Relaxed structures: BaYCuSe3

In BaYCuSe3, every Y atom was replaced by La or Lu. Each began in the structure of BaYCuSe3, and the atoms and the lattice relaxed within its symmetry.

BaYCuSe3 (Cmcm), relaxed in SG4 (VASP):
{"group": "Cmcm", "cell": {"a": 4.104, "b": 13.752, "c": 10.487}, "sites": [["Ba", "4c", 0, 0.2527, 0.25], ["Cu", "4c", 0, 0.4682, 0.75], ["Se", "4c", 0, 0.0695, 0.75], ["Se", "8f", 0, 0.3637, 0.5614], ["Y", "4a", 0, 0, 0]]}

BaYCuSe3 (Cmcm), relaxed in PBEsol0 (our DFT code):
{"group": "Cmcm", "cell": {"a": 4.126, "b": 13.818, "c": 10.519}, "sites": [["Ba", "4c", 0, 0.2529, 0.75], ["Cu", "4c", 0, 0.4685, 0.25], ["Se", "4c", 0, 0.0693, 0.25], ["Se", "8f", 0, 0.3651, 0.0613], ["Y", "4a", 0, 0, 0]]}

BaYCuSe3 (Cmcm), relaxed in WC (SIESTA):
{"group": "Cmcm", "cell": {"a": 4.147, "b": 13.807, "c": 10.549}, "sites": [["Ba", "4c", 0, 0.2519, 0.75], ["Cu", "4c", 0, 0.4684, 0.25], ["Se", "4c", 0, 0.0706, 0.25], ["Se", "8f", 0, 0.3635, 0.0594], ["Y", "4a", 0, 0, 0]]}

BaLaCuSe3 (Cmcm), relaxed in PBEsol (our DFT code):
{"group": "Cmcm", "cell": {"a": 4.229, "b": 13.761, "c": 11.046}, "sites": [["Ba", "4c", 0, 0.2542, 0.25], ["Cu", "4c", 0, 0.4682, 0.75], ["La", "4a", 0, 0, 0], ["Se", "4c", 0, 0.0694, 0.75], ["Se", "8f", 0, 0.3603, 0.5741]]}

BaLaCuSe3 (Cmcm), relaxed in r2SCAN (our DFT code):
{"group": "Cmcm", "cell": {"a": 4.297, "b": 14.026, "c": 11.198}, "sites": [["Ba", "4c", 0, 0.2538, 0.75], ["Cu", "4c", 0, 0.4676, 0.25], ["La", "4a", 0, 0, 0], ["Se", "4c", 0, 0.0692, 0.25], ["Se", "8f", 0, 0.3623, 0.0742]]}

BaLaCuSe3 (Cmcm), relaxed in r2SCAN+D3(BJ) (our DFT code):
{"group": "Cmcm", "cell": {"a": 4.273, "b": 13.883, "c": 11.123}, "sites": [["Ba", "4c", 0, 0.2545, 0.75], ["Cu", "4c", 0, 0.4666, 0.25], ["La", "4a", 0, 0, 0], ["Se", "4c", 0, 0.0688, 0.25], ["Se", "8f", 0, 0.3606, 0.0731]]}

BaLaCuSe3 (Cmcm), relaxed in PBEsol0 (our DFT code):
{"group": "Cmcm", "cell": {"a": 4.25, "b": 13.828, "c": 11.056}, "sites": [["Ba", "4c", 0, 0.2532, 0.75], ["Cu", "4c", 0, 0.4689, 0.25], ["La", "4a", 0, 0, 0], ["Se", "4c", 0, 0.0707, 0.25], ["Se", "8f", 0, 0.3614, 0.0732]]}

BaLaCuSe3 (Cmcm), relaxed in WC (SIESTA):
{"group": "Cmcm", "cell": {"a": 4.271, "b": 13.789, "c": 11.077}, "sites": [["Ba", "4c", 0, 0.253, 0.25], ["Cu", "4c", 0, 0.4683, 0.75], ["La", "4a", 0, 0, 0], ["Se", "4c", 0, 0.0715, 0.75], ["Se", "8f", 0, 0.359, 0.5709]]}

BaLuCuSe3 (Cmcm), relaxed in PBEsol (our DFT code):
{"group": "Cmcm", "cell": {"a": 4.065, "b": 13.766, "c": 10.341}, "sites": [["Ba", "4c", 0, 0.2526, 0.75], ["Cu", "4c", 0, 0.4678, 0.25], ["Lu", "4a", 0, 0, 0], ["Se", "4c", 0, 0.0685, 0.25], ["Se", "8f", 0, 0.366, 0.0579]]}

BaLuCuSe3 (Cmcm), relaxed in r2SCAN (our DFT code):
{"group": "Cmcm", "cell": {"a": 4.122, "b": 13.996, "c": 10.481}, "sites": [["Ba", "4c", 0, 0.253, 0.75], ["Cu", "4c", 0, 0.4675, 0.25], ["Lu", "4a", 0, 0, 0], ["Se", "4c", 0, 0.0672, 0.25], ["Se", "8f", 0, 0.368, 0.0583]]}

BaLuCuSe3 (Cmcm), relaxed in SG4 (VASP):
{"group": "Cmcm", "cell": {"a": 4.066, "b": 13.735, "c": 10.337}, "sites": [["Ba", "4c", 0, 0.2519, 0.75], ["Cu", "4c", 0, 0.4678, 0.25], ["Lu", "4a", 0, 0, 0], ["Se", "4c", 0, 0.0691, 0.25], ["Se", "8f", 0, 0.3653, 0.0574]]}

BaLuCuSe3 (Cmcm), relaxed in r2SCAN+D3(BJ) (our DFT code):
{"group": "Cmcm", "cell": {"a": 4.096, "b": 13.874, "c": 10.412}, "sites": [["Ba", "4c", 0, 0.2532, 0.75], ["Cu", "4c", 0, 0.4668, 0.25], ["Lu", "4a", 0, 0, 0], ["Se", "4c", 0, 0.0672, 0.25], ["Se", "8f", 0, 0.3668, 0.0575]]}

BaLuCuSe3 (Cmcm), relaxed in PBEsol0 (our DFT code):
{"group": "Cmcm", "cell": {"a": 4.089, "b": 13.793, "c": 10.38}, "sites": [["Ba", "4c", 0, 0.2525, 0.75], ["Cu", "4c", 0, 0.468, 0.25], ["Lu", "4a", 0, 0, 0], ["Se", "4c", 0, 0.0686, 0.25], ["Se", "8f", 0, 0.3665, 0.0576]]}

BaLuCuSe3 (Cmcm), relaxed in WC (SIESTA):
{"group": "Cmcm", "cell": {"a": 4.106, "b": 13.79, "c": 10.392}, "sites": [["Ba", "4c", 0, 0.251, 0.75], ["Cu", "4c", 0, 0.4683, 0.25], ["Lu", "4a", 0, 0, 0], ["Se", "4c", 0, 0.0702, 0.25], ["Se", "8f", 0, 0.3652, 0.0553]]}

BaLaCuSe3 (Cmcm), held on the lattice of BaYCuSe3, relaxed in HSE06 (our DFT code):
{"group": "Cmcm", "cell": {"a": 4.176, "b": 14.025, "c": 10.644}, "sites": [["Ba", "4c", 0, 0.2548, 0.25], ["Cu", "4c", 0, 0.4681, 0.75], ["La", "4a", 0, 0, 0], ["Se", "4c", 0, 0.0739, 0.75], ["Se", "8f", 0, 0.3593, 0.5686]]}

BaLaCuSe3 (Cmcm), held on the lattice of BaYCuSe3, relaxed in PBEsol (our DFT code):
{"group": "Cmcm", "cell": {"a": 4.107, "b": 13.787, "c": 10.502}, "sites": [["Ba", "4c", 0, 0.2565, 0.25], ["Cu", "4c", 0, 0.4672, 0.75], ["La", "4a", 0, 0, 0], ["Se", "4c", 0, 0.0727, 0.75], ["Se", "8f", 0, 0.357, 0.569]]}

BaLaCuSe3 (Cmcm), held on the lattice of BaYCuSe3, relaxed in r2SCAN (our DFT code):
{"group": "Cmcm", "cell": {"a": 4.168, "b": 14.025, "c": 10.652}, "sites": [["Ba", "4c", 0, 0.2562, 0.75], ["Cu", "4c", 0, 0.4665, 0.25], ["La", "4a", 0, 0, 0], ["Se", "4c", 0, 0.0717, 0.25], ["Se", "8f", 0, 0.3588, 0.0695]]}

BaLaCuSe3 (Cmcm), held on the lattice of BaYCuSe3, relaxed in r2SCAN+D3(BJ) (our DFT code):
{"group": "Cmcm", "cell": {"a": 4.143, "b": 13.899, "c": 10.581}, "sites": [["Ba", "4c", 0, 0.2565, 0.25], ["Cu", "4c", 0, 0.4659, 0.75], ["La", "4a", 0, 0, 0], ["Se", "4c", 0, 0.0718, 0.75], ["Se", "8f", 0, 0.3574, 0.5685]]}

BaLaCuSe3 (Cmcm), held on the lattice of BaYCuSe3, relaxed in PBEsol0 (our DFT code):
{"group": "Cmcm", "cell": {"a": 4.126, "b": 13.818, "c": 10.519}, "sites": [["Ba", "4c", 0, 0.2556, 0.25], ["Cu", "4c", 0, 0.4676, 0.75], ["La", "4a", 0, 0, 0], ["Se", "4c", 0, 0.0735, 0.75], ["Se", "8f", 0, 0.3578, 0.5683]]}

BaLaCuSe3 (Cmcm), held on the lattice of BaYCuSe3, relaxed in WC (SIESTA):
{"group": "Cmcm", "cell": {"a": 4.148, "b": 13.807, "c": 10.549}, "sites": [["Ba", "4c", 0, 0.2548, 0.75], ["Cu", "4c", 0, 0.4678, 0.25], ["La", "4a", 0, 0, 0], ["Se", "4c", 0, 0.0749, 0.25], ["Se", "8f", 0, 0.3559, 0.0663]]}
